Tetragonal Ti2TaCu from first principles

This crystal was built from Ti2TaZn (P4/mmm) by replacing Zn by Cu.

How was it computed?
Structure relaxed by PBEsol in our DFT code. Relaxed separately: the machine-learned potential PET-OMat-S.

Computing times, on virtual CPUs of a shared Intel Xeon server
Method | k-points | One run
PBEsol (our DFT code) | 12×12×6 | 55 s on 1 CPU
OFR2 (VASP) | 12×12×6 | not given
HSE06 (our DFT code) | 10×10×5 | 78 s on 4 CPUs
PET-OMat-S | n/a | under 1 s on 1 CPU
One run is the wall time to compute the 4-atom cell from scratch, at fixed geometry with those k-points, plus any analysis of its bands, orbitals and charges, which differs between methods.

A machine-learned potential finds that this structure, once disturbed, distorts and gains at least 6 meV per atom. The plasma energy is the unscreened one, from the bands' slopes on the Fermi surface, which was sampled on a fine grid of its own, and not on the k-mesh. It is not the plasmon's energy, which is shifted by transitions between bands. Among metals that have been measured, Drude fits to optical data mostly come within 10% of such values for simple and noble metals. They are up to about 40% lower for transition metals and their compounds, and lower still for strongly correlated ones. The mean over directions is a root mean square. Spin-orbit coupling can matter with Ta: in tests on metals with 5d elements, it lowered the plasma energy by 5% typically and 17% at most. The product ρλ of resistivity and mean free path follows from the Fermi surface alone, which was sampled on a fine grid of its own, and not on the k-mesh. It assumes one mean free path λ for all electrons, and gives neither ρ nor λ by itself. The smaller it is, the less resistivity a thin film's or wire's surfaces add. As a guide to real films it is rough: among metals that have been measured, fits to resistivity against thickness match it for some, and are larger for most, at times tenfold. The mean over directions is a harmonic one, and can be far from the value in any one direction: here the values in the basal plane and along c differ by a factor of up to 1.7. Spin-orbit coupling can matter with Ta: in tests on W and Pt, it raised ρλ by 10 to 25%.

Where are the atoms?
The crystal is tetragonal (P4/mmm). Its primitive cell in fractional coordinates:
a, b, c = 3.156, 3.156, 6.217 Å; α, β, γ = 90°, 90°, 90°
Ti 0 0 0.2585
Ti 0 0 0.7415
Cu 0.5 0.5 0.5
Ta 0.5 0.5 0

What does the calculation predict?
Property | Method and value
Formation energy (eV/atom) | PBEsol gives −0.015, PET-OMat-S gives −0.015
Volume per atom (Å³) | PBEsol gives 15.48, PET-OMat-S gives 16.10
Drude plasma energy (mean over directions), in eV | PBEsol gives 5.20
Resistivity times mean free path, ρλ (mean over directions), in 10⁻¹⁶ Ω m² | PBEsol gives 6.90

It has no band gap in PBEsol, and the states at the Fermi level are mainly Ti d. It has none in HSE06 either. r2SCAN in our DFT code has no result, as its relaxation didn't settle in 14 steps.

What is known of its stability?
At 0 K, PBEsol finds it unstable against strain.